Computed properties of FeZrO3 (R3c)

This crystal was modelled from MnZrO3 (Cc; itself made from V2O3 by substitution) by replacing Mn by Fe.

How was it computed?
Structure relaxed by PBE in the program GPAW. Also run on that structure: the hybrid HSE06 (VASP). Relaxed separately: PBE+U (VASP; U = 4.5 eV on Mn d, U = 4.3 eV on Fe d, U = 5 eV on Co d, U = 5 eV on Zn d).

Computing times, on virtual CPUs of a shared server
Method | k-points | One run
PBE (GPAW) | 6×6×6 | 2.8 min on 8 CPUs
PBE+U (VASP) | 6×6×6 | not given
HSE06 (VASP) | 3×3×3 | not given
One run is the wall time to compute the 10-atom cell from scratch, at fixed geometry with those k-points, plus any analysis of its bands, orbitals and charges, which differs between methods.

Bulk FeZrO3 was computed with one antiparallel order, which can lower its symmetry. At its relaxed geometry under PBE, the parallel order ends about 30 meV per magnetic atom higher, and no other order was tried.

Where are the atoms?
The crystal is trigonal (R3c). Its primitive cell in POSCAR format:
FeZrO3
1.0
1.5232 2.6749 4.7701
-3.1098 0 4.7495
1.5232 -2.6749 4.7701
O Fe Zr
6 2 2
Direct
0.0634 0.2449 0.943
0.943 0.7449 0.0634
0.2449 0.0634 0.443
0.7449 0.943 0.5634
0.443 0.5634 0.2449
0.5634 0.443 0.7449
0.6491 0.1491 0.1491
0.1491 0.6491 0.6491
0.8496 0.3496 0.3496
0.3496 0.8496 0.8496

What is known of its stability?
At 0 K, the machine-learned potential SevenNet-0 finds no imaginary vibration in a supercell of 80 atoms.

What does the calculation predict?
Property | PBE | HSE06 | PBE+U
Band gap (eV) | 0.24 | 3.26 | 2.89
Formation energy (eV/atom) | −2.340 | n/a | n/a
Volume per atom (Å³) | 11.81 | n/a | 12.09

Local-orbital LDA in the program CP2K has no result, as it didn't converge within the allowed steps.